Relaxed structures: CdZn4Se2Te3

In CdZn4Se2Te3 at 1.5 GPa, every Cd atom was replaced by Mg or Pb. Each began in the structure of CdZn4Se2Te3, and the atoms and the lattice relaxed at 1.5 GPa within its symmetry.

MgZn4Se2Te3 (C2/m), at 1.5 GPa, relaxed in r2SCAN (VASP):
{"group": "C2/m", "cell": {"a": 13.119, "b": 3.865, "c": 9.732, "beta": 118.36}, "sites": [["Mg", "2b", 0, 0.5, 0], ["Se", "4i", 0.1068, 0, 0.9053], ["Te", "2d", 0, 0.5, 0.5], ["Te", "4i", 0.1989, 0.5, 0.2959], ["Zn", "4i", 0.0916, 0, 0.3819], ["Zn", "4i", 0.1957, 0.5, 0.8188]]}

MgZn4Se2Te3 (C2/m), at 1.5 GPa, relaxed in PBEsol (VASP):
{"group": "C2/m", "cell": {"a": 13.026, "b": 3.827, "c": 9.645, "beta": 118.78}, "sites": [["Mg", "2b", 0, 0.5, 0], ["Se", "4i", 0.1066, 0, 0.905], ["Te", "2d", 0, 0.5, 0.5], ["Te", "4i", 0.202, 0.5, 0.299], ["Zn", "4i", 0.0906, 0, 0.3804], ["Zn", "4i", 0.1956, 0.5, 0.8175]]}

PbZn4Se2Te3 (C2/m), at 1.5 GPa, relaxed in r2SCAN (VASP):
{"group": "C2/m", "cell": {"a": 13.327, "b": 3.985, "c": 9.91, "beta": 118.88}, "sites": [["Pb", "2b", 0, 0.5, 0], ["Se", "4i", 0.1124, 0, 0.8886], ["Te", "2d", 0, 0.5, 0.5], ["Te", "4i", 0.2108, 0.5, 0.3152], ["Zn", "4i", 0.0865, 0, 0.3818], ["Zn", "4i", 0.1985, 0.5, 0.8043]]}

PbZn4Se2Te3 (C2/m), at 1.5 GPa, relaxed in PBEsol (VASP):
{"group": "C2/m", "cell": {"a": 13.175, "b": 3.938, "c": 9.81, "beta": 119.06}, "sites": [["Pb", "2b", 0, 0.5, 0], ["Se", "4i", 0.1141, 0, 0.8909], ["Te", "2d", 0, 0.5, 0.5], ["Te", "4i", 0.212, 0.5, 0.3174], ["Zn", "4i", 0.0846, 0, 0.3775], ["Zn", "4i", 0.2021, 0.5, 0.8067]]}
